Computed properties of SrCd2Au2Al2 (R-3m)

SrCd2Au2Al2 was derived from SrMg2Au2Sn2 (R-3m) by replacing Sn by Al, then replacing Mg by Cd.

r2SCAN: meta-GGA DFT (our DFT code), gave the structure
HSE06: hybrid DFT (our DFT code), relaxed for itself
PBEsol: plane-wave DFT (our DFT code), relaxed for itself
PET-OMat-S: machine-learned potential, relaxed for itself

Computing times, on virtual CPUs of a shared AMD EPYC server
Method | k-points | One run
r2SCAN (our DFT code) | 9×9×9 | 84 s on 1 CPU
r2SCAN (VASP) | 9×9×9 | not given
PBEsol (our DFT code) | 9×9×9 | 52 s on 1 CPU
TPSS (VASP) | 9×9×9 | not given
HISS (our DFT code) | 7×7×7 | 36 s on 8 CPUs
HSE06 (our DFT code) | 7×7×7 | 33 s on 8 CPUs
PET-OMat-S | n/a | under 1 s on 1 CPU
One run is the wall time to compute the 7-atom cell from scratch, at fixed geometry with those k-points, plus any analysis of its bands, orbitals and charges, which differs between methods.

r2SCAN: This metal's shear constants change too much with the k-mesh or smearing to give. HSE06 tends to make a metal's bands too wide and its moments too large, so a GGA is often nearer to measurement. The density of states is a broadened average over interpolated bands, and can be 20% or more from the value at the Fermi level itself.

The crystal is trigonal (R-3m). Its primitive cell in fractional coordinates:
a, b, c = 4.435, 4.435, 9.563 Å; α, β, γ = 103.41°, 103.41°, 60°
Cd 0.1394 0.1394 0.4183
Cd 0.8606 0.8606 0.5817
Sr 0 0 0
Al 0.2454 0.2454 0.7362
Al 0.7546 0.7546 0.2638
Au 0.413 0.413 0.2391
Au 0.587 0.587 0.7609

Formation energy (eV/atom): r2SCAN gives −0.432, HSE06 gives −0.388, PBEsol gives −0.387, PET-OMat-S gives −0.396
Volume per atom (Å³): r2SCAN gives 22.42, HSE06 gives 22.66, PBEsol gives 21.82, PET-OMat-S gives 23.11
Bulk modulus (GPa): r2SCAN gives 68, HSE06 gives 63, PBEsol gives 69, PET-OMat-S gives 56
Density of states at E_F (states/eV per atom): r2SCAN gives 0.38, HSE06 gives 0.32, PBEsol gives 0.41
Highest phonon at Γ (cm⁻¹): HSE06 gives 267, PBEsol gives 282, PET-OMat-S gives 254

It has no band gap in r2SCAN. It has none in HISS or HSE06 either. r2SCAN+D4 in our DFT code has no result, as its dispersion term jumps near this geometry.

At 0 K, PBEsol finds no imaginary vibration at the zone centre.